Relaxed structures: Ag5ZnIn

One point defect at a time was put into Ag5ZnIn: Zn vacancy; Ag vacancy (11-fold site); In interstitial. The perfect cell has 28 atoms. Its lattice was held, and the atoms relaxed.

A neutral Zn vacancy in Ag5ZnIn (P4/mmm), 28-atom cell, relaxed in r2SCAN:
{"group": "I4/mmm", "cell": {"a": 8.521, "c": 14.21}, "sites": [["Ag", "4d", 0, 0.5, 0.25], ["Ag", "4e", 0, 0, 0.2507], ["Ag", "16n", 0, 0.2393, 0.1021], ["Ag", "16n", 0, 0.2518, 0.3933], ["In", "8f", 0.25, 0.25, 0.25], ["Zn", "2b", 0, 0, 0.5], ["Zn", "4c", 0, 0.5, 0]]}

A neutral Zn vacancy in Ag5ZnIn (P4/mmm), 28-atom cell, relaxed in PBEsol:
{"group": "I4/mmm", "cell": {"a": 8.417, "c": 14.101}, "sites": [["Ag", "4d", 0, 0.5, 0.25], ["Ag", "4e", 0, 0, 0.2508], ["Ag", "16n", 0, 0.2395, 0.1024], ["Ag", "16n", 0, 0.2518, 0.3929], ["In", "8f", 0.25, 0.25, 0.25], ["Zn", "2b", 0, 0, 0.5], ["Zn", "4c", 0, 0.5, 0]]}

A neutral Ag vacancy (11-fold site) in Ag5ZnIn (P4/mmm), 28-atom cell, relaxed in r2SCAN:
27
Lattice="0 8.5215 0 -8.5215 0 0 4.2607 4.2607 7.105" pbc="T T T"
Ag -4.261 0.046 0.006
Ag 0 0.028 0.034
Ag -4.261 4.215 0.006
Ag 0 4.233 0.034
In -6.449 2.13 0.076
In -2.073 2.13 0.076
Ag -6.367 4.301 2.025
Ag -2.154 4.301 2.025
Ag -4.261 6.391 2.021
Ag -6.367 8.482 2.025
Ag -2.154 8.482 2.025
Ag -4.261 2.13 2.061
Ag 0 6.391 2.055
Zn 0 4.107 3.439
Zn 0 8.676 3.439
Zn -4.261 4.275 3.577
Zn -4.261 8.508 3.577
Ag -2.089 4.264 5.045
Ag 2.089 4.264 5.045
Ag 0 6.391 5.03
Ag -2.089 8.518 5.045
Ag 2.089 8.518 5.045
Ag -4.261 6.391 5.117
Ag -4.261 10.652 5.073
Ag 0 10.652 5.149
In -2.155 10.652 7.093
In 2.155 10.652 7.093

A neutral Ag vacancy (11-fold site) in Ag5ZnIn (P4/mmm), 28-atom cell, relaxed in PBEsol:
27
Lattice="0 8.4169 0 -8.4169 0 0 4.2084 4.2084 7.0503" pbc="T T T"
Ag 0 0.023 0.032
Ag -4.208 0.051 0.004
Ag -4.208 4.158 0.004
Ag 0 4.185 0.032
In -6.371 2.104 0.08
In -2.046 2.104 0.08
Ag -4.208 2.104 2.043
Ag -6.285 4.255 2.004
Ag -2.132 4.255 2.004
Ag -4.208 6.313 1.994
Ag 0 6.313 2.044
Ag -6.285 8.37 2.004
Ag -2.132 8.37 2.004
Zn 0 4.037 3.405
Zn 0 8.588 3.405
Zn -4.208 4.224 3.551
Zn -4.208 8.401 3.551
Ag -2.062 4.218 5.013
Ag 2.062 4.218 5.013
Ag 0 6.313 4.982
Ag -2.062 8.408 5.013
Ag 2.062 8.408 5.013
Ag -4.208 10.521 5.035
Ag -4.208 6.313 5.083
Ag 0 10.521 5.129
In -2.133 10.521 7.036
In 2.133 10.521 7.036
